Relaxed structures: SrS

In SrS, a fraction x of the S atoms was replaced by Se. Every composition used one cell of 8 atoms with 4 of these sites, and the atoms and the lattice relaxed.

SrS (Fm-3m), relaxed in AM05 (ABINIT):
{"group": "Fm-3m", "cell": {"a": 5.995}, "sites": [["S", "4b", 0, 0, 0.5], ["Sr", "4a", 0, 0, 0]]}

SrS (Fm-3m), relaxed in MS2 (GPAW):
{"group": "Fm-3m", "cell": {"a": 6.032}, "sites": [["S", "4b", 0, 0, 0.5], ["Sr", "4a", 0, 0, 0]]}

Sr4SeS3 (Pm-3m), relaxed in PBE (VASP):
{"group": "Pm-3m", "cell": {"a": 6.125}, "sites": [["S", "3d", 0, 0, 0.5], ["Se", "1b", 0.5, 0.5, 0.5], ["Sr", "1a", 0, 0, 0], ["Sr", "3c", 0, 0.5, 0.5]]}

Sr2SeS (P4/mmm), relaxed in PBE (VASP):
{"group": "P4/mmm", "cell": {"a": 4.374, "c": 6.186}, "sites": [["S", "1c", 0.5, 0.5, 0], ["Se", "1b", 0, 0, 0.5], ["Sr", "1a", 0, 0, 0], ["Sr", "1d", 0.5, 0.5, 0.5]]}

Sr2SeS (P4/mmm), relaxed in AM05 (ABINIT):
{"group": "P4/mmm", "cell": {"a": 4.323, "c": 6.114}, "sites": [["S", "1c", 0.5, 0.5, 0], ["Se", "1b", 0, 0, 0.5], ["Sr", "1a", 0, 0, 0], ["Sr", "1d", 0.5, 0.5, 0.5]]}

Sr4Se3S (Pm-3m), relaxed in PBE (VASP):
{"group": "Pm-3m", "cell": {"a": 6.245}, "sites": [["S", "1a", 0, 0, 0], ["Se", "3c", 0, 0.5, 0.5], ["Sr", "1b", 0.5, 0.5, 0.5], ["Sr", "3d", 0, 0, 0.5]]}

SrSe (Fm-3m), relaxed in PBE (VASP):
{"group": "Fm-3m", "cell": {"a": 6.301}, "sites": [["Se", "4b", 0, 0, 0.5], ["Sr", "4a", 0, 0, 0]]}

SrSe (Fm-3m), relaxed in AM05 (ABINIT):
{"group": "Fm-3m", "cell": {"a": 6.223}, "sites": [["Se", "4b", 0, 0, 0.5], ["Sr", "4a", 0, 0, 0]]}

SrSe (Fm-3m), relaxed in MS2 (GPAW):
{"group": "Fm-3m", "cell": {"a": 6.265}, "sites": [["Se", "4b", 0, 0, 0.5], ["Sr", "4a", 0, 0, 0]]}
